Relaxed structures: As4SeS

Hydrostatic pressure was applied to As4SeS. The atoms and the lattice relaxed at each pressure.

As4SeS (Pc), unstable to distortion according to a learned potential, relaxed in r2SCAN+D3(BJ) (VASP):
{"group": "Pc", "cell": {"a": 6.389, "b": 10.754, "c": 3.892, "beta": 98.17}, "sites": [["As", "2a", 0.0182, 0.1354, 0.5443], ["As", "2a", 0.2975, 0.1471, 0.076], ["As", "2a", 0.7048, 0.3416, 0.9175], ["As", "2a", 0.9775, 0.3597, 0.4556], ["S", "2a", 0.6611, 0.1381, 0.834], ["Se", "2a", 0.3408, 0.3652, 0.1726]]}

As4SeS (Pc), at 1 GPa, relaxed in r2SCAN+D3(BJ) (VASP):
{"group": "Pc", "cell": {"a": 6.348, "b": 10.614, "c": 3.861, "beta": 98.48}, "sites": [["As", "2a", 0.0172, 0.1339, 0.5435], ["As", "2a", 0.299, 0.1448, 0.0789], ["As", "2a", 0.7036, 0.3435, 0.9142], ["As", "2a", 0.9781, 0.3616, 0.4568], ["S", "2a", 0.661, 0.1369, 0.8312], ["Se", "2a", 0.3411, 0.3661, 0.1754]]}

As4SeS (Pc), at 1 GPa, relaxed in rev-vdW-DF2 (VASP):
{"group": "Pc", "cell": {"a": 6.326, "b": 10.604, "c": 3.89, "beta": 99.73}, "sites": [["As", "2a", 0.0131, 0.1307, 0.5405], ["As", "2a", 0.3029, 0.1398, 0.089], ["As", "2a", 0.7001, 0.3473, 0.9035], ["As", "2a", 0.9816, 0.3653, 0.4607], ["S", "2a", 0.6613, 0.1348, 0.8288], ["Se", "2a", 0.3411, 0.3679, 0.1776]]}

As4SeS (Pc), at 2 GPa, relaxed in r2SCAN+D3(BJ) (VASP):
{"group": "Pc", "cell": {"a": 6.311, "b": 10.504, "c": 3.837, "beta": 98.75}, "sites": [["As", "2a", 0.0162, 0.1329, 0.5427], ["As", "2a", 0.3001, 0.1431, 0.0812], ["As", "2a", 0.7026, 0.3451, 0.9116], ["As", "2a", 0.9787, 0.3629, 0.4577], ["S", "2a", 0.6608, 0.1359, 0.8292], ["Se", "2a", 0.3417, 0.3668, 0.1776]]}

As4SeS (Pc), at 2 GPa, relaxed in rev-vdW-DF2 (VASP):
{"group": "Pc", "cell": {"a": 6.284, "b": 10.516, "c": 3.863, "beta": 100.34}, "sites": [["As", "2a", 0.0124, 0.1298, 0.5393], ["As", "2a", 0.3047, 0.1378, 0.0947], ["As", "2a", 0.6982, 0.349, 0.898], ["As", "2a", 0.9825, 0.3667, 0.4625], ["S", "2a", 0.6616, 0.1343, 0.8274], ["Se", "2a", 0.3407, 0.3684, 0.178]]}

As4SeS (Pc), at 3 GPa, relaxed in r2SCAN+D3(BJ) (VASP):
{"group": "Pc", "cell": {"a": 6.378, "b": 10.523, "c": 3.766, "beta": 107.06}, "sites": [["As", "2a", 0.0233, 0.1311, 0.5121], ["As", "2a", 0.3113, 0.1377, 0.1542], ["As", "2a", 0.6859, 0.3489, 0.8447], ["As", "2a", 0.9774, 0.3665, 0.4875], ["S", "2a", 0.6855, 0.1418, 0.8444], ["Se", "2a", 0.3167, 0.3626, 0.1571]]}

As4SeS (Pc), at 3 GPa, relaxed in rev-vdW-DF2 (VASP):
{"group": "Pc", "cell": {"a": 6.402, "b": 10.473, "c": 3.795, "beta": 107.15}, "sites": [["As", "2a", 0.0201, 0.1284, 0.5105], ["As", "2a", 0.3161, 0.1327, 0.1566], ["As", "2a", 0.6816, 0.3527, 0.8425], ["As", "2a", 0.9815, 0.369, 0.4897], ["S", "2a", 0.6818, 0.1404, 0.8422], ["Se", "2a", 0.319, 0.3644, 0.1584]]}
